Relaxed structures: Nb3Al2C

The amount of Zn in Nb3Al2C was varied, by putting it in place of one Al atom in cells of 48 and 24 atoms. In each cell the atoms and the lattice relaxed.

Nb3Al2C (P4132), relaxed in r2SCAN (our DFT code):
{"group": "P4_132", "cell": {"a": 7.095}, "sites": [["Al", "8c", 0.0706, 0.0706, 0.0706], ["C", "4a", 0.125, 0.625, 0.875], ["Nb", "12d", 0.0448, 0.875, 0.7052]]}

Nb3Al2C (P4132), relaxed in PBEsol (our DFT code):
{"group": "P4_132", "cell": {"a": 7.052}, "sites": [["Al", "8c", 0.0694, 0.0694, 0.0694], ["C", "4a", 0.125, 0.625, 0.875], ["Nb", "12d", 0.0451, 0.875, 0.7049]]}

Nb3Al2C (P4132), relaxed in GAM (VASP):
{"group": "P4_132", "cell": {"a": 7.059}, "sites": [["Al", "8c", 0.0678, 0.0678, 0.0678], ["C", "4a", 0.125, 0.625, 0.875], ["Nb", "12d", 0.0461, 0.875, 0.7039]]}

Nb3Al2C (P4132), relaxed in r2SCAN+D3(BJ)-ATM (our DFT code):
{"group": "P4_132", "cell": {"a": 7.075}, "sites": [["Al", "8c", 0.0703, 0.0703, 0.0703], ["C", "4a", 0.125, 0.625, 0.875], ["Nb", "12d", 0.0451, 0.875, 0.7049]]}

Zn substituting for Al in Nb3Al2C (P4132), 6.25% Zn, relaxed in r2SCAN (our DFT code):
{"group": "R3", "cell": {"a": 10.03, "c": 24.569}, "sites": [["Al", "3a", 0, 0, 0.1603], ["Al", "3a", 0, 0, 0.4646], ["Al", "3a", 0, 0, 0.6604], ["Al", "9b", 0.0468, 0.4524, 0.1132], ["Al", "9b", 0.053, 0.4575, 0.6135], ["Al", "9b", 0.1183, 0.38, 0.3448], ["Al", "9b", 0.1196, 0.3802, 0.8456], ["C", "3a", 0, 0, 0.3125], ["C", "3a", 0, 0, 0.8128], ["C", "9b", 0.0005, 0.7504, 0.062], ["C", "9b", 0.0835, 0.6668, 0.2289], ["Nb", "9b", 0.0003, 0.5805, 0.8123], ["Nb", "9b", 0.0021, 0.5816, 0.3125], ["Nb", "9b", 0.0559, 0.8625, 0.256], ["Nb", "9b", 0.0564, 0.8631, 0.7561], ["Nb", "9b", 0.164, 0.497, 0.2292], ["Nb", "9b", 0.1642, 0.4966, 0.7294], ["Nb", "9b", 0.1939, 0.137, 0.3689], ["Nb", "9b", 0.1941, 0.1376, 0.8688], ["Zn", "3a", 0, 0, 0.9653]]}

Zn substituting for Al in Nb3Al2C (P4132), 6.25% Zn, relaxed in PBEsol (our DFT code):
{"group": "R3", "cell": {"a": 9.969, "c": 24.42}, "sites": [["Al", "3a", 0, 0, 0.3401], ["Al", "3a", 0, 0, 0.5349], ["Al", "3a", 0, 0, 0.8402], ["Al", "9b", 0.0459, 0.4523, 0.9887], ["Al", "9b", 0.0462, 0.4536, 0.4878], ["Al", "9b", 0.1198, 0.3794, 0.22], ["Al", "9b", 0.1251, 0.386, 0.7196], ["C", "3a", 0, 0, 0.1872], ["C", "3a", 0, 0, 0.6875], ["C", "9b", 0.0001, 0.7502, 0.4377], ["C", "9b", 0.0837, 0.6671, 0.6047], ["Nb", "9b", 0.0004, 0.1699, 0.4374], ["Nb", "9b", 0.0008, 0.1699, 0.9373], ["Nb", "9b", 0.0566, 0.8626, 0.1311], ["Nb", "9b", 0.0569, 0.8631, 0.631], ["Nb", "9b", 0.0865, 0.7529, 0.521], ["Nb", "9b", 0.0871, 0.7519, 0.0209], ["Nb", "9b", 0.1933, 0.1374, 0.744], ["Nb", "9b", 0.1934, 0.1369, 0.2439], ["Zn", "3a", 0, 0, 0.0343]]}

Zn substituting for Al in Nb3Al2C (P4132), 6.25% Zn, relaxed in GAM (VASP):
{"group": "R3", "cell": {"a": 9.983, "c": 24.455}, "sites": [["Al", "3a", 0, 0, 0.1591], ["Al", "3a", 0, 0, 0.4659], ["Al", "3a", 0, 0, 0.6591], ["Al", "9b", 0.0452, 0.4544, 0.1137], ["Al", "9b", 0.0489, 0.4573, 0.6138], ["Al", "9b", 0.1204, 0.3784, 0.3446], ["Al", "9b", 0.1213, 0.3785, 0.845], ["C", "3a", 0, 0, 0.3125], ["C", "3a", 0, 0, 0.8127], ["C", "9b", 0.0006, 0.7507, 0.0619], ["C", "9b", 0.0834, 0.6668, 0.2289], ["Nb", "9b", 0.0003, 0.5796, 0.8124], ["Nb", "9b", 0.0022, 0.5805, 0.3124], ["Nb", "9b", 0.0566, 0.8635, 0.2557], ["Nb", "9b", 0.0568, 0.8638, 0.7558], ["Nb", "9b", 0.1628, 0.4951, 0.7296], ["Nb", "9b", 0.1628, 0.4959, 0.2292], ["Nb", "9b", 0.1934, 0.1363, 0.3694], ["Nb", "9b", 0.1937, 0.1365, 0.8692], ["Zn", "3a", 0, 0, 0.9667]]}

Zn substituting for Al in Nb3Al2C (P4132), 6.25% Zn, relaxed in r2SCAN+D3(BJ)-ATM (our DFT code):
{"group": "R3", "cell": {"a": 10.002, "c": 24.499}, "sites": [["Al", "3a", 0, 0, 0.1602], ["Al", "3a", 0, 0, 0.4647], ["Al", "3a", 0, 0, 0.6604], ["Al", "9b", 0.0467, 0.4525, 0.1132], ["Al", "9b", 0.0529, 0.4575, 0.6135], ["Al", "9b", 0.1184, 0.3799, 0.3448], ["Al", "9b", 0.1197, 0.3801, 0.8456], ["C", "3a", 0, 0, 0.3125], ["C", "3a", 0, 0, 0.8128], ["C", "9b", 0.0005, 0.7505, 0.062], ["C", "9b", 0.0835, 0.6668, 0.229], ["Nb", "9b", 0.0003, 0.5804, 0.8123], ["Nb", "9b", 0.0021, 0.5814, 0.3124], ["Nb", "9b", 0.056, 0.8626, 0.256], ["Nb", "9b", 0.0565, 0.8631, 0.7561], ["Nb", "9b", 0.1638, 0.4968, 0.2292], ["Nb", "9b", 0.1641, 0.4965, 0.7294], ["Nb", "9b", 0.1939, 0.1369, 0.369], ["Nb", "9b", 0.194, 0.1375, 0.8689], ["Zn", "3a", 0, 0, 0.9654]]}

Zn substituting for Al in Nb3Al2C (P4132), 12.5% Zn, relaxed in r2SCAN (our DFT code):
{"group": "R3", "cell": {"a": 10.024, "c": 12.281}, "sites": [["Al", "3a", 0, 0, 0.6795], ["Al", "9b", 0.0525, 0.5952, 0.7729], ["Al", "9b", 0.1183, 0.7389, 0.3094], ["C", "3a", 0, 0, 0.3746], ["C", "9b", 0.0003, 0.2497, 0.8766], ["Nb", "9b", 0.0025, 0.4207, 0.3754], ["Nb", "9b", 0.0557, 0.1934, 0.4878], ["Nb", "9b", 0.1643, 0.6677, 0.5411], ["Nb", "9b", 0.1943, 0.0568, 0.2624], ["Zn", "3a", 0, 0, 0.0692]]}

Zn substituting for Al in Nb3Al2C (P4132), 12.5% Zn, relaxed in PBEsol (our DFT code):
{"group": "R3", "cell": {"a": 9.963, "c": 12.207}, "sites": [["Al", "3a", 0, 0, 0.6806], ["Al", "9b", 0.052, 0.594, 0.7724], ["Al", "9b", 0.119, 0.7402, 0.3097], ["C", "3a", 0, 0, 0.3747], ["C", "9b", 0.0003, 0.2499, 0.8764], ["Nb", "9b", 0.0021, 0.4203, 0.3754], ["Nb", "9b", 0.056, 0.1935, 0.4877], ["Nb", "9b", 0.1643, 0.6675, 0.5412], ["Nb", "9b", 0.1943, 0.057, 0.2625], ["Zn", "3a", 0, 0, 0.0684]]}

Zn substituting for Al in Nb3Al2C (P4132), 12.5% Zn, relaxed in GAM (VASP):
{"group": "R3", "cell": {"a": 9.981, "c": 12.233}, "sites": [["Al", "3a", 0, 0, 0.6821], ["Al", "9b", 0.0486, 0.5913, 0.7722], ["Al", "9b", 0.1206, 0.7425, 0.3104], ["C", "3a", 0, 0, 0.3746], ["C", "9b", 0.0005, 0.2499, 0.8768], ["Nb", "9b", 0.0024, 0.4214, 0.3754], ["Nb", "9b", 0.0565, 0.1931, 0.4883], ["Nb", "9b", 0.1631, 0.6679, 0.5408], ["Nb", "9b", 0.194, 0.0574, 0.2617], ["Zn", "3a", 0, 0, 0.0665]]}

Zn substituting for Al in Nb3Al2C (P4132), 12.5% Zn, relaxed in r2SCAN+D3(BJ)-ATM (our DFT code):
{"group": "R3", "cell": {"a": 9.996, "c": 12.248}, "sites": [["Al", "3a", 0, 0, 0.6796], ["Al", "9b", 0.0524, 0.5951, 0.7728], ["Al", "9b", 0.1184, 0.7391, 0.3095], ["C", "3a", 0, 0, 0.3745], ["C", "9b", 0.0003, 0.2498, 0.8766], ["Nb", "9b", 0.0024, 0.4208, 0.3754], ["Nb", "9b", 0.0558, 0.1933, 0.4879], ["Nb", "9b", 0.1641, 0.6677, 0.5411], ["Nb", "9b", 0.1942, 0.0569, 0.2624], ["Zn", "3a", 0, 0, 0.0691]]}
